Relaxed structures: BSF

In BSF, one S atom in 8 was replaced by Cl, Se or Br. All runs used one cell of 24 atoms, in which the atoms and the lattice relaxed.

BSF (Amm2), relaxed in r2SCAN+D3(BJ):
{"group": "Amm2", "cell": {"a": 2.974, "b": 6.373, "c": 5.462}, "sites": [["B", "2a", 0, 0, 0.9993], ["F", "2a", 0, 0, 0.2398], ["S", "2b", 0.5, 0, 0.8071]]}

BSF (Amm2), relaxed in r2SCAN+rVV10:
{"group": "Amm2", "cell": {"a": 2.975, "b": 6.298, "c": 5.424}, "sites": [["B", "2a", 0, 0, 0.9992], ["F", "2a", 0, 0, 0.2415], ["S", "2b", 0.5, 0, 0.8055]]}

Cl substituting for S in BSF (Amm2), 1 in 8, spin-polarized, relaxed in r2SCAN+D3(BJ):
{"group": "Fmm2", "cell": {"a": 11.901, "b": 12.712, "c": 10.795}, "sites": [["B", "8d", 0.1233, 0, 0.8615], ["B", "8d", 0.1338, 0, 0.3545], ["B", "16e", 0.1249, 0.2483, 0.6434], ["Cl", "4a", 0, 0, 0.4462], ["F", "8d", 0.1231, 0, 0.2339], ["F", "8d", 0.124, 0, 0.7385], ["F", "16e", 0.1242, 0.242, 0.5216], ["S", "4a", 0, 0, 0.9586], ["S", "8b", 0.25, 0.25, 0.2399], ["S", "8c", 0, 0.2464, 0.2403], ["S", "8d", 0.2497, 0, 0.4566]]}

Cl substituting for S in BSF (Amm2), 1 in 8, spin-polarized, relaxed in rVV10:
{"group": "Fmm2", "cell": {"a": 11.978, "b": 12.713, "c": 10.69}, "sites": [["B", "8d", 0.1233, 0, 0.8592], ["B", "8d", 0.1339, 0, 0.3531], ["B", "16e", 0.1249, 0.2479, 0.6459], ["Cl", "4a", 0, 0, 0.4472], ["F", "8d", 0.1227, 0, 0.2299], ["F", "8d", 0.1242, 0, 0.7333], ["F", "16e", 0.1243, 0.2408, 0.5215], ["S", "4a", 0, 0, 0.9577], ["S", "8b", 0.25, 0.25, 0.2441], ["S", "8c", 0, 0.2462, 0.2444], ["S", "8d", 0.25, 0, 0.4563]]}

Cl substituting for S in BSF (Amm2), 1 in 8, spin-polarized, relaxed in r2SCAN+rVV10:
{"group": "Fmm2", "cell": {"a": 11.906, "b": 12.539, "c": 10.712}, "sites": [["B", "8d", 0.1233, 0, 0.863], ["B", "8d", 0.1337, 0, 0.3565], ["B", "16e", 0.1249, 0.2483, 0.6416], ["Cl", "4a", 0, 0, 0.4494], ["F", "8d", 0.1228, 0, 0.235], ["F", "8d", 0.1241, 0, 0.7391], ["F", "16e", 0.1241, 0.2422, 0.5189], ["S", "4a", 0, 0, 0.961], ["S", "8b", 0.25, 0.25, 0.239], ["S", "8c", 0, 0.2468, 0.2395], ["S", "8d", 0.2498, 0, 0.4592]]}

Se substituting for S in BSF (Amm2), 1 in 8, relaxed in r2SCAN+D3(BJ):
{"group": "Fmm2", "cell": {"a": 11.997, "b": 12.815, "c": 10.969}, "sites": [["B", "8d", 0.123, 0, 0.8732], ["B", "8d", 0.1307, 0, 0.3729], ["B", "16e", 0.1251, 0.2487, 0.1269], ["F", "8d", 0.1231, 0, 0.7534], ["F", "8d", 0.1296, 0, 0.2532], ["F", "16e", 0.1253, 0.248, 0.0072], ["S", "4a", 0, 0, 0.9694], ["S", "8b", 0.25, 0.25, 0.2222], ["S", "8c", 0, 0.2482, 0.222], ["S", "8d", 0.2463, 0, 0.9688], ["Se", "4a", 0, 0, 0.4784]]}

Se substituting for S in BSF (Amm2), 1 in 8, relaxed in rVV10:
{"group": "Fmm2", "cell": {"a": 12.076, "b": 12.787, "c": 10.864}, "sites": [["B", "8d", 0.1229, 0, 0.8735], ["B", "8d", 0.131, 0, 0.3729], ["B", "16e", 0.1251, 0.2485, 0.1274], ["F", "8d", 0.123, 0, 0.751], ["F", "8d", 0.1297, 0, 0.2506], ["F", "16e", 0.1253, 0.2477, 0.0051], ["S", "4a", 0, 0, 0.9712], ["S", "8b", 0.25, 0.25, 0.2242], ["S", "8c", 0, 0.248, 0.224], ["S", "8d", 0.2461, 0, 0.9704], ["Se", "4a", 0, 0, 0.481]]}

Se substituting for S in BSF (Amm2), 1 in 8, relaxed in r2SCAN+rVV10:
{"group": "Fmm2", "cell": {"a": 12.001, "b": 12.665, "c": 10.89}, "sites": [["B", "8d", 0.123, 0, 0.8735], ["B", "8d", 0.1307, 0, 0.3729], ["B", "16e", 0.1251, 0.2487, 0.1268], ["F", "8d", 0.1231, 0, 0.7527], ["F", "8d", 0.1297, 0, 0.2523], ["F", "16e", 0.1253, 0.2481, 0.0062], ["S", "4a", 0, 0, 0.9705], ["S", "8b", 0.25, 0.25, 0.2229], ["S", "8c", 0, 0.2481, 0.2227], ["S", "8d", 0.2463, 0, 0.9698], ["Se", "4a", 0, 0, 0.4792]]}

Br substituting for S in BSF (Amm2), 1 in 8, spin-polarized, relaxed in r2SCAN+D3(BJ):
{"group": "Fmm2", "cell": {"a": 12.016, "b": 12.754, "c": 10.804}, "sites": [["B", "8d", 0.1213, 0, 0.8592], ["B", "8d", 0.1387, 0, 0.3559], ["B", "16e", 0.125, 0.249, 0.6428], ["Br", "4a", 0, 0, 0.4619], ["F", "8d", 0.1231, 0, 0.7362], ["F", "8d", 0.1248, 0, 0.2359], ["F", "16e", 0.1247, 0.2439, 0.5211], ["S", "4a", 0, 0, 0.9561], ["S", "8b", 0.25, 0.25, 0.2389], ["S", "8c", 0, 0.2469, 0.239], ["S", "8d", 0.2456, 0, 0.9556]]}

Br substituting for S in BSF (Amm2), 1 in 8, spin-polarized, relaxed in rVV10:
{"group": "Fmm2", "cell": {"a": 12.094, "b": 12.755, "c": 10.696}, "sites": [["B", "8d", 0.1213, 0, 0.8562], ["B", "8d", 0.139, 0, 0.3527], ["B", "16e", 0.125, 0.2489, 0.6467], ["Br", "4a", 0, 0, 0.4612], ["F", "8d", 0.123, 0, 0.7303], ["F", "8d", 0.1251, 0, 0.2299], ["F", "16e", 0.1247, 0.2433, 0.5222], ["S", "4a", 0, 0, 0.9548], ["S", "8b", 0.25, 0.25, 0.2443], ["S", "8c", 0, 0.2463, 0.2443], ["S", "8d", 0.2454, 0, 0.9542]]}

Br substituting for S in BSF (Amm2), 1 in 8, spin-polarized, relaxed in r2SCAN+rVV10:
{"group": "Fmm2", "cell": {"a": 12.021, "b": 12.573, "c": 10.72}, "sites": [["B", "8d", 0.1214, 0, 0.8619], ["B", "8d", 0.1387, 0, 0.3588], ["B", "16e", 0.125, 0.2492, 0.6401], ["Br", "4a", 0, 0, 0.4661], ["F", "8d", 0.1232, 0, 0.7378], ["F", "8d", 0.1246, 0, 0.2379], ["F", "16e", 0.1247, 0.2444, 0.5174], ["S", "4a", 0, 0, 0.9596], ["S", "8b", 0.25, 0.25, 0.237], ["S", "8c", 0, 0.2472, 0.2371], ["S", "8d", 0.2456, 0, 0.9592]]}
